Relaxed structures: ZrTiSi4

The amount of W in ZrTiSi4 was varied, by putting it in place of one Ti atom in cells of 36 and 24 atoms. In each cell the atoms and the lattice relaxed.

W substituting for Ti in ZrTiSi4 (F222), 16.7% W, relaxed in r2SCAN (VASP):
{"group": "C222", "cell": {"a": 8.743, "b": 14.826, "c": 8.471}, "sites": [["Si", "4i", 0, 0, 0.3456], ["Si", "4j", 0, 0.5, 0.1591], ["Si", "4k", 0.25, 0.25, 0.5905], ["Si", "4k", 0.25, 0.25, 0.91], ["Si", "8l", 0.0003, 0.3331, 0.6557], ["Si", "8l", 0.0008, 0.1667, 0.1535], ["Si", "8l", 0.2476, 0.4161, 0.4056], ["Si", "8l", 0.2489, 0.0832, 0.0916], ["Ti", "2a", 0, 0, 0], ["Ti", "4g", 0, 0.3337, 0], ["Ti", "4h", 0, 0.1667, 0.5], ["W", "2c", 0, 0.5, 0.5], ["Zr", "4k", 0.25, 0.25, 0.2508], ["Zr", "8l", 0.2499, 0.0833, 0.75]]}

W substituting for Ti in ZrTiSi4 (F222), 16.7% W, relaxed in PBEsol (GPAW):
{"group": "C222", "cell": {"a": 8.721, "b": 14.743, "c": 8.397}, "sites": [["Si", "4i", 0, 0, 0.3425], ["Si", "4j", 0, 0.5, 0.1609], ["Si", "4k", 0.25, 0.25, 0.5887], ["Si", "4k", 0.25, 0.25, 0.9115], ["Si", "8l", 0.0002, 0.3329, 0.6583], ["Si", "8l", 0.0005, 0.1666, 0.1564], ["Si", "8l", 0.2483, 0.4159, 0.4077], ["Si", "8l", 0.249, 0.0832, 0.0894], ["Ti", "2a", 0, 0, 0], ["Ti", "4g", 0, 0.3337, 0], ["Ti", "4h", 0, 0.1667, 0.5], ["W", "2c", 0, 0.5, 0.5], ["Zr", "4k", 0.25, 0.25, 0.2504], ["Zr", "8l", 0.25, 0.0833, 0.7497]]}

W substituting for Ti in ZrTiSi4 (F222), 16.7% W, relaxed in optB88-vdW (CP2K):
{"group": "C222", "cell": {"a": 8.79, "b": 14.982, "c": 8.58}, "sites": [["Si", "4i", 0, 0, 0.345], ["Si", "4j", 0, 0.5, 0.1603], ["Si", "4k", 0.25, 0.25, 0.5892], ["Si", "4k", 0.25, 0.25, 0.9111], ["Si", "8l", 0.0006, 0.3328, 0.657], ["Si", "8l", 0.0008, 0.1666, 0.1543], ["Si", "8l", 0.2475, 0.416, 0.4067], ["Si", "8l", 0.2492, 0.0831, 0.0904], ["Ti", "2a", 0, 0, 0], ["Ti", "4g", 0, 0.3337, 0], ["Ti", "4h", 0, 0.1667, 0.5], ["W", "2c", 0, 0.5, 0.5], ["Zr", "4k", 0.25, 0.25, 0.2508], ["Zr", "8l", 0.2498, 0.0833, 0.7501]]}

W substituting for Ti in ZrTiSi4 (F222), 25% W, relaxed in r2SCAN (VASP):
{"group": "I222", "cell": {"a": 8.454, "b": 8.735, "c": 9.873}, "sites": [["Si", "4e", 0.1583, 0.5, 0.5], ["Si", "4f", 0.1527, 0.5, 0], ["Si", "8k", 0.0912, 0.2496, 0.6255], ["Si", "8k", 0.0943, 0.2476, 0.1258], ["Si", "8k", 0.1555, 0.0018, 0.7503], ["Ti", "2c", 0, 0, 0.5], ["Ti", "4j", 0, 0.5, 0.2499], ["W", "2a", 0, 0, 0], ["Zr", "8k", 0.2488, 0.249, 0.3755]]}

W substituting for Ti in ZrTiSi4 (F222), 25% W, relaxed in PBEsol (GPAW):
{"group": "I222", "cell": {"a": 8.384, "b": 8.714, "c": 9.818}, "sites": [["Si", "4e", 0.1599, 0.5, 0.5], ["Si", "4f", 0.1557, 0.5, 0], ["Si", "8k", 0.0893, 0.2496, 0.6253], ["Si", "8k", 0.0923, 0.2482, 0.1262], ["Si", "8k", 0.158, 0.0014, 0.7498], ["Ti", "2c", 0, 0, 0.5], ["Ti", "4j", 0, 0.5, 0.2501], ["W", "2a", 0, 0, 0], ["Zr", "8k", 0.2493, 0.2493, 0.3757]]}

W substituting for Ti in ZrTiSi4 (F222), 25% W, relaxed in optB88-vdW (CP2K):
{"group": "I222", "cell": {"a": 8.562, "b": 8.785, "c": 9.976}, "sites": [["Si", "4e", 0.1595, 0.5, 0.5], ["Si", "4f", 0.1529, 0.5, 0], ["Si", "8k", 0.0902, 0.2499, 0.6253], ["Si", "8k", 0.0935, 0.2474, 0.126], ["Si", "8k", 0.1563, 0.0021, 0.7497], ["Ti", "2c", 0, 0, 0.5], ["Ti", "4j", 0, 0.5, 0.2499], ["W", "2a", 0, 0, 0], ["Zr", "8k", 0.2488, 0.249, 0.3756]]}
